Computed properties of SrMg2Se3 (Immm)

SrMg2Se3 was modelled from CaMg2S3 (Immm) by replacing S by Se, then replacing Ca by Sr.

r2SCAN: meta-GGA DFT (our DFT code), gave the structure
PBEsol: plane-wave DFT (our DFT code), relaxed for itself
PET-MAD-S 1.6: machine-learned potential, relaxed for itself
DD-r2SCANH: dielectric-dependent hybrid DFT (VASP), at the r2SCAN geometry

Computing times, on virtual CPUs of a shared AMD EPYC server
Method | k-points | One run
r2SCAN (our DFT code) | 7×7×7 | 58 s on 1 CPU
PBEsol (our DFT code) | 7×7×7 | 30 s on 1 CPU
r2SCAN+D3(BJ) (our DFT code) | 7×7×7 | 30 s on 1 CPU
DD-r2SCANH (VASP) | 4×4×4 | not given
HSE06 (VASP) | 4×4×4 | not given
PET-MAD-S 1.6 | n/a | under 1 s on 1 CPU
One run is the wall time to compute the 6-atom cell from scratch, at fixed geometry with those k-points, plus any analysis of its bands, orbitals and charges, which differs between methods. One run of DD-r2SCANH (VASP) leaves out the run for its permittivity. Semilocal runs correct the energies, forces and stresses of HSE06 (VASP) for a coarse k-mesh, and a single run's time leaves them out.

A machine-learned potential finds that this structure, once disturbed, distorts and gains at least 5 meV per atom. DD-r2SCANH is a dielectric-dependent global hybrid on r2SCAN, whose share of exact exchange is 1/ε∞. By the cell's electronic permittivity in r2SCAN, 1/ε∞ is 18.1%.

Orthorhombic, Immm (No. 71), with a = 4.016 Å, b = 5.920 Å, c = 12.164 Å
Mg 4i (0, 0, 0.3325)
Se 2d (0, 1/2, 0), 4j (1/2, 0, 0.1865)
Sr 2a (0, 0, 0)

Sr has 6 Se at 2.96 to 3.03 Å; Mg has 6 Se at 2.68 to 2.97 Å.

At 0 K, r2SCAN finds it unstable, with imaginary vibration at the zone centre (down to 60i cm⁻¹), though PBEsol finds no imaginary vibration at the zone centre.

Property | r2SCAN | PBEsol | PET-MAD-S 1.6 | DD-r2SCANH
Band gap (eV) | 2.58 | 1.82 | n/a | 3.44
Formation energy (eV/atom) | −1.687 | −1.469 | −1.710 | n/a
Volume per atom (Å³) | 24.10 | 23.54 | 24.09 | n/a
Bulk modulus (GPa) | n/a | 55 | n/a | n/a
Harmonic-mean electron mass (m_e) | 0.192 | 0.154 | n/a | n/a
Harmonic-mean hole mass (m_e) | 0.43 | 0.35 | n/a | n/a

In r2SCAN the gap is direct; the valence edge is mainly Se p; the conduction edge is mainly Mg s and Se s. Local-orbital vdW-DF2 in the program SIESTA disagrees on the volume per atom, giving 26.21 Å³.